Relaxed structures: Li12Mn4SO11

Biaxial strain was applied to Li12Mn4SO11 in the (010) plane. Positive strain is tensile. Indices refer to the conventional cell of the ordered crystal (Amm2). The atoms and the rest of the lattice relaxed, so that the only stress is the imposed one.

Li12Mn4SO11 (Amm2), spin-polarized, not the ground state, relaxed in PBEsol:
{"group": "Amm2", "cell": {"a": 3.557, "b": 12.776, "c": 12.898}, "sites": [["Li", "2a", 0, 0, 0.2078], ["Li", "2a", 0, 0, 0.8283], ["Li", "4d", 0, 0.216, 0.6177], ["Li", "4d", 0, 0.2336, 0.3641], ["Li", "4e", 0.5, 0.1241, 0.7712], ["Li", "4e", 0.5, 0.1494, 0.2384], ["Li", "4e", 0.5, 0.1667, 0.4911], ["Mn", "2a", 0, 0, 0.3965], ["Mn", "2a", 0, 0, 0.6193], ["Mn", "4e", 0.5, 0.1241, 0.9892], ["O", "2b", 0.5, 0, 0.8947], ["O", "4d", 0, 0.1001, 0.5072], ["O", "4d", 0, 0.1041, 0.7178], ["O", "4d", 0, 0.1056, 0.2988], ["O", "4e", 0.5, 0.2211, 0.884], ["O", "4e", 0.5, 0.2226, 0.093], ["S", "2b", 0.5, 0, 0.1086]]}

Li12Mn4SO11 (Amm2), +1% biaxial strain in the (010) plane, spin-polarized, not the ground state, relaxed in PBEsol:
{"group": "Amm2", "cell": {"a": 3.596, "b": 12.72, "c": 13.02}, "sites": [["Li", "2a", 0, 0, 0.2071], ["Li", "2a", 0, 0, 0.8271], ["Li", "4d", 0, 0.2165, 0.6171], ["Li", "4d", 0, 0.2326, 0.3663], ["Li", "4e", 0.5, 0.1249, 0.7707], ["Li", "4e", 0.5, 0.1492, 0.2396], ["Li", "4e", 0.5, 0.166, 0.4916], ["Mn", "2a", 0, 0, 0.3963], ["Mn", "2a", 0, 0, 0.6186], ["Mn", "4e", 0.5, 0.1242, 0.9893], ["O", "2b", 0.5, 0, 0.895], ["O", "4d", 0, 0.1004, 0.5066], ["O", "4d", 0, 0.1043, 0.7168], ["O", "4d", 0, 0.1057, 0.2988], ["O", "4e", 0.5, 0.2214, 0.8845], ["O", "4e", 0.5, 0.2231, 0.0922], ["S", "2b", 0.5, 0, 0.1088]]}

Li12Mn4SO11 (Amm2), +2% biaxial strain in the (010) plane, spin-polarized, not the ground state, relaxed in PBEsol:
{"group": "Amm2", "cell": {"a": 3.632, "b": 12.662, "c": 13.149}, "sites": [["Li", "2a", 0, 0, 0.2069], ["Li", "2a", 0, 0, 0.8262], ["Li", "4d", 0, 0.2171, 0.6164], ["Li", "4d", 0, 0.2317, 0.3685], ["Li", "4e", 0.5, 0.1255, 0.7705], ["Li", "4e", 0.5, 0.1493, 0.2409], ["Li", "4e", 0.5, 0.1655, 0.492], ["Mn", "2a", 0, 0, 0.3962], ["Mn", "2a", 0, 0, 0.6179], ["Mn", "4e", 0.5, 0.1242, 0.9891], ["O", "2b", 0.5, 0, 0.8952], ["O", "4d", 0, 0.1006, 0.5062], ["O", "4d", 0, 0.1044, 0.7157], ["O", "4d", 0, 0.1057, 0.2991], ["O", "4e", 0.5, 0.2217, 0.8848], ["O", "4e", 0.5, 0.2234, 0.0912], ["S", "2b", 0.5, 0, 0.1087]]}

Li12Mn4SO11 (Amm2), +3% biaxial strain in the (010) plane, spin-polarized, not the ground state, relaxed in PBEsol:
{"group": "Amm2", "cell": {"a": 3.668, "b": 12.605, "c": 13.277}, "sites": [["Li", "2a", 0, 0, 0.2067], ["Li", "2a", 0, 0, 0.8251], ["Li", "4d", 0, 0.2178, 0.6155], ["Li", "4d", 0, 0.2307, 0.3707], ["Li", "4e", 0.5, 0.1259, 0.7702], ["Li", "4e", 0.5, 0.1492, 0.2433], ["Li", "4e", 0.5, 0.1648, 0.4924], ["Mn", "2a", 0, 0, 0.3962], ["Mn", "2a", 0, 0, 0.6172], ["Mn", "4e", 0.5, 0.1243, 0.9888], ["O", "2b", 0.5, 0, 0.8953], ["O", "4d", 0, 0.1009, 0.5056], ["O", "4d", 0, 0.1046, 0.7145], ["O", "4d", 0, 0.1057, 0.2995], ["O", "4e", 0.5, 0.2221, 0.8851], ["O", "4e", 0.5, 0.2238, 0.0899], ["S", "2b", 0.5, 0, 0.1083]]}

Li12Mn4SO11 (Amm2), +3% biaxial strain in the (010) plane, other dimensions held, spin-polarized, not the ground state, relaxed in PBEsol:
{"group": "Amm2", "cell": {"a": 3.668, "b": 12.769, "c": 13.277}, "sites": [["Li", "2a", 0, 0, 0.2074], ["Li", "2a", 0, 0, 0.8259], ["Li", "4d", 0, 0.2162, 0.6155], ["Li", "4d", 0, 0.2316, 0.3685], ["Li", "4e", 0.5, 0.1255, 0.771], ["Li", "4e", 0.5, 0.1475, 0.2397], ["Li", "4e", 0.5, 0.1665, 0.4918], ["Mn", "2a", 0, 0, 0.3969], ["Mn", "2a", 0, 0, 0.6178], ["Mn", "4e", 0.5, 0.1238, 0.9893], ["O", "2b", 0.5, 0, 0.8962], ["O", "4d", 0, 0.0999, 0.5065], ["O", "4d", 0, 0.1037, 0.7149], ["O", "4d", 0, 0.105, 0.3005], ["O", "4e", 0.5, 0.2206, 0.8856], ["O", "4e", 0.5, 0.2231, 0.0901], ["S", "2b", 0.5, 0, 0.1088]]}
